Relaxed structures: YB2C2

Films of YB2C2 with (101) faces were cut to different thicknesses. Each has the bulk's composition, and bare surfaces. Indices refer to the conventional cell of the ordered crystal (I4/mcm). On the tetragonal axes of the simpler crystal in which B and C aren't told apart, (101) is of the type {111}. The in-plane lattice was held at the bulk's, and all atoms relaxed.

YB2C2 (I4/mcm), relaxed in r2SCAN:
{"group": "I4/mcm", "cell": {"a": 5.33, "c": 7.202}, "sites": [["B", "8h", 0.1366, 0.3634, 0], ["C", "8h", 0.1623, 0.3377, 0.5], ["Y", "4a", 0, 0, 0.25]]}

YB2C2 (I4/mcm), relaxed in r2SCAN+D3(BJ):
{"group": "I4/mcm", "cell": {"a": 5.318, "c": 7.149}, "sites": [["B", "8h", 0.1364, 0.3636, 0], ["C", "8h", 0.1625, 0.3375, 0.5], ["Y", "4a", 0, 0, 0.25]]}

The (101) surface of YB2C2 (I4/mcm), 6.4 Å film, relaxed in r2SCAN:
15
Lattice="5.2122 -0.0301 0 -2.4606 4.5949 0 0 0 18.2146" pbc="T T F"
B 1.143 3.129 6.63
C 0.408 1.922 6.651
Y -1.258 3.986 7.065
C 1.346 4.417 7.299
B 4.467 1.247 7.36
B 3.076 0.405 8.634
C 3.791 1.811 8.737
Y 1.199 2.38 9.107
C -0.515 4.406 9.478
B -1.424 3.117 9.58
B 1.132 0.146 10.854
C 2.932 3.46 10.915
Y 3.767 0.957 11.15
C 1.163 1.467 11.564
B 1.887 2.68 11.584

The (101) surface of YB2C2 (I4/mcm), 6.4 Å film, relaxed in PBEsol:
15
Lattice="5.1562 0.0002 0 -2.4076 4.5596 0 0 0 18.2146" pbc="T T F"
B 1.182 3.1 6.635
C 0.44 1.894 6.657
Y -1.204 3.942 7.105
C 1.37 4.393 7.3
B 4.439 1.258 7.362
B 3.054 0.422 8.63
C 3.762 1.834 8.729
Y 1.202 2.38 9.107
C -0.476 4.389 9.485
B -1.394 3.103 9.585
B 1.107 0.158 10.853
C 2.904 3.468 10.914
Y 3.707 0.981 11.109
C 1.129 1.479 11.557
B 1.849 2.698 11.58

The (101) surface of YB2C2 (I4/mcm), 6.4 Å film, relaxed in r2SCAN+D3(BJ):
15
Lattice="5.1884 -0.0228 0 -2.443 4.5773 0 0 0 18.2146" pbc="T T F"
C 0.417 1.91 6.649
B 1.158 3.112 6.631
Y -1.243 3.97 7.06
C 1.352 4.399 7.304
B 4.453 1.247 7.361
B 3.065 0.407 8.636
C 3.78 1.81 8.738
Y 1.196 2.374 9.107
C -0.508 4.395 9.476
B -1.415 3.108 9.579
B 1.123 0.149 10.853
C 2.915 3.457 10.911
Y 3.747 0.962 11.155
C 1.15 1.468 11.566
B 1.868 2.685 11.584

The (101) surface of YB2C2 (I4/mcm), 8.5 Å film, relaxed in r2SCAN:
20
Lattice="5.2122 -0.0301 0 -2.4606 4.5949 0 0 0 20.3386" pbc="T T F"
C 0.383 1.938 6.63
B 1.103 3.146 6.632
Y -1.29 3.985 7.073
C 1.332 4.422 7.305
B 4.459 1.261 7.359
B 3.055 0.428 8.607
C 3.777 1.841 8.703
Y 1.155 2.407 9.118
C -0.533 4.429 9.45
B -1.433 3.124 9.565
B 1.069 0.207 10.773
C 2.921 3.467 10.888
Y 3.693 0.894 11.221
C 1.072 1.46 11.635
B 1.794 2.873 11.731
B 0.389 2.04 12.98
C 1.056 3.474 13.033
Y -1.534 3.941 13.266
B 3.746 0.155 13.707
C -0.746 1.393 13.708

The (101) surface of YB2C2 (I4/mcm), 8.5 Å film, relaxed in PBEsol:
20
Lattice="5.1562 0.0002 0 -2.4076 4.5596 0 0 0 20.3386" pbc="T T F"
B 1.171 3.103 6.648
C 0.435 1.9 6.652
Y -1.214 3.929 7.106
C 1.379 4.387 7.319
B 4.452 1.257 7.374
B 3.049 0.433 8.614
C 3.767 1.847 8.713
Y 1.175 2.392 9.131
C -0.489 4.401 9.455
B -1.392 3.099 9.573
B 1.051 0.214 10.765
C 2.897 3.472 10.883
Y 3.641 0.922 11.207
C 1.049 1.467 11.626
B 1.767 2.881 11.724
B 0.364 2.057 12.964
C 1.029 3.486 13.02
Y -1.535 3.944 13.232
B 3.645 0.211 13.69
C 4.38 1.413 13.687

The (101) surface of YB2C2 (I4/mcm), 8.5 Å film, relaxed in r2SCAN+D3(BJ):
20
Lattice="5.1884 -0.0228 0 -2.443 4.5773 0 0 0 20.3386" pbc="T T F"
C 0.394 1.924 6.631
B 1.117 3.129 6.635
Y -1.272 3.969 7.073
C 1.339 4.405 7.309
B 4.446 1.26 7.361
B 3.047 0.429 8.61
C 3.767 1.84 8.705
Y 1.157 2.399 9.121
C -0.522 4.415 9.452
B -1.42 3.113 9.566
B 1.063 0.207 10.773
C 2.91 3.46 10.887
Y 3.674 0.898 11.218
C 1.064 1.457 11.633
B 1.784 2.869 11.729
B 0.385 2.037 12.978
C 1.049 3.47 13.03
Y -1.528 3.929 13.266
B 3.714 0.168 13.704
C 4.437 1.374 13.707

The (101) surface of YB2C2 (I4/mcm), 10.6 Å film, relaxed in r2SCAN:
25
Lattice="5.2122 -0.0301 0 -2.4606 4.5949 0 0 0 22.4625" pbc="T T F"
C 0.377 1.944 6.627
B 1.094 3.156 6.623
Y -1.305 4.006 7.058
B 4.445 1.27 7.35
C 1.315 4.436 7.294
B 3.034 0.443 8.605
C 3.752 1.852 8.69
Y 1.146 2.418 9.118
C -0.568 4.453 9.436
B -1.463 3.131 9.552
B 1.026 0.225 10.736
C 2.881 3.47 10.85
Y 3.646 0.915 11.231
C 1.05 1.462 11.612
B 1.798 2.871 11.726
B 0.319 2.057 12.91
C 1.069 3.466 13.027
Y -1.53 4.032 13.344
C -0.788 1.477 13.773
B 3.514 0.154 13.857
B 3.587 1.787 15.113
C 2.635 0.528 15.168
Y 1.019 2.606 15.404
C -1.591 3.13 15.836
B -0.854 4.33 15.839

The (101) surface of YB2C2 (I4/mcm), 10.6 Å film, relaxed in PBEsol:
25
Lattice="5.1562 0.0002 0 -2.4076 4.5596 0 0 0 22.4625" pbc="T T F"
B 1.184 3.1 6.65
C 0.452 1.893 6.658
Y -1.208 3.937 7.102
C 1.383 4.388 7.319
B 4.458 1.254 7.375
B 3.048 0.436 8.622
C 3.763 1.845 8.707
Y 1.187 2.39 9.139
C -0.502 4.414 9.452
B -1.4 3.094 9.57
B 1.025 0.224 10.738
C 2.874 3.466 10.852
Y 3.611 0.931 11.231
C 1.042 1.462 11.611
B 1.787 2.873 11.724
B 0.301 2.069 12.892
C 1.049 3.479 13.01
Y -1.53 4.028 13.324
B 3.437 0.201 13.84
C 4.349 1.492 13.755
C 2.553 0.574 15.144
B 3.502 1.831 15.088
Y 0.957 2.632 15.361
C -1.626 3.146 15.804
B -0.9 4.356 15.813

The (101) surface of YB2C2 (I4/mcm), 10.6 Å film, relaxed in r2SCAN+D3(BJ):
25
Lattice="5.1884 -0.0228 0 -2.443 4.5773 0 0 0 22.4625" pbc="T T F"
C 0.392 1.928 6.631
B 1.112 3.137 6.629
Y -1.283 3.987 7.061
C 1.326 4.416 7.301
B 4.434 1.267 7.354
B 3.031 0.441 8.611
C 3.747 1.848 8.695
Y 1.151 2.408 9.124
C -0.552 4.436 9.44
B -1.446 3.117 9.557
B 1.024 0.224 10.737
C 2.874 3.461 10.852
Y 3.63 0.917 11.231
C 1.045 1.459 11.611
B 1.791 2.866 11.725
B 0.315 2.056 12.906
C 1.064 3.462 13.023
Y -1.525 4.02 13.338
C 4.399 1.455 13.767
B 3.489 0.165 13.851
B 3.565 1.792 15.108
C 2.612 0.536 15.162
Y 1.007 2.606 15.401
C -1.595 3.125 15.832
B -0.862 4.327 15.833

The (101) surface of YB2C2 (I4/mcm), 12.7 Å film, relaxed in r2SCAN:
30
Lattice="5.2122 -0.0301 0 -2.4606 4.5949 0 0 0 24.5865" pbc="T T F"
C 0.355 1.966 6.623
B 1.078 3.17 6.615
Y -1.322 4.007 7.052
B 4.431 1.283 7.347
C 1.306 4.446 7.293
B 3.017 0.454 8.591
C 3.742 1.862 8.686
Y 1.125 2.431 9.107
C -0.578 4.458 9.427
B -1.474 3.144 9.544
B 1.01 0.235 10.733
C 2.862 3.493 10.84
Y 3.635 0.921 11.238
C 1.021 1.483 11.595
B 1.776 2.895 11.713
B 0.284 2.086 12.873
C 1.039 3.498 12.992
Y -1.574 4.061 13.349
C 4.41 1.459 13.747
B 3.512 0.152 13.853
B 3.535 1.837 15.043
C 2.639 0.524 15.16
Y 0.936 2.55 15.479
C 3.531 3.089 15.901
B -0.956 4.528 15.995
B 2.842 3.668 17.239
C 0.755 0.536 17.294
Y 3.383 0.975 17.535
B 0.982 1.811 17.972
C 1.706 3.016 17.964

The (101) surface of YB2C2 (I4/mcm), 12.7 Å film, relaxed in PBEsol:
30
Lattice="5.1562 0.0002 0 -2.4076 4.5596 0 0 0 24.5865" pbc="T T F"
B 1.185 3.106 6.648
C 0.445 1.907 6.662
Y -1.21 3.93 7.101
C 1.389 4.39 7.322
B 4.46 1.258 7.38
B 3.047 0.437 8.616
C 3.769 1.845 8.713
Y 1.183 2.393 9.137
C -0.498 4.41 9.45
B -1.396 3.098 9.569
B 1.027 0.223 10.745
C 2.874 3.479 10.851
Y 3.619 0.927 11.243
C 1.032 1.473 11.601
B 1.782 2.885 11.719
B 0.285 2.086 12.867
C 1.035 3.497 12.985
Y -1.552 4.044 13.343
C 4.35 1.492 13.735
B 3.448 0.188 13.842
B 3.463 1.872 15.017
C 2.565 0.561 15.137
Y 0.885 2.577 15.45
C 3.454 3.125 15.873
B -0.98 4.533 15.97
B 2.763 3.713 17.207
C 0.678 0.58 17.264
Y 3.277 1.04 17.485
B 0.883 1.864 17.938
C 1.623 3.063 17.924

The (101) surface of YB2C2 (I4/mcm), 12.7 Å film, relaxed in r2SCAN+D3(BJ):
30
Lattice="5.1884 -0.0228 0 -2.443 4.5773 0 0 0 24.5865" pbc="T T F"
C 0.375 1.946 6.631
B 1.101 3.148 6.625
Y -1.296 3.984 7.06
C 1.321 4.422 7.304
B 4.426 1.276 7.356
B 3.018 0.449 8.601
C 3.74 1.855 8.695
Y 1.134 2.418 9.118
C -0.559 4.439 9.435
B -1.453 3.128 9.551
B 1.011 0.231 10.738
C 2.859 3.481 10.845
Y 3.623 0.921 11.24
C 1.021 1.477 11.597
B 1.774 2.887 11.716
B 0.284 2.082 12.871
C 1.037 3.492 12.989
Y -1.565 4.048 13.346
C 4.387 1.465 13.742
B 3.49 0.16 13.849
B 3.511 1.841 15.035
C 2.617 0.53 15.152
Y 0.924 2.551 15.469
C 3.506 3.091 15.891
B -0.96 4.52 15.985
B 2.821 3.67 17.23
C 0.737 0.546 17.283
Y 3.354 0.984 17.527
B 0.957 1.821 17.961
C 1.683 3.023 17.955
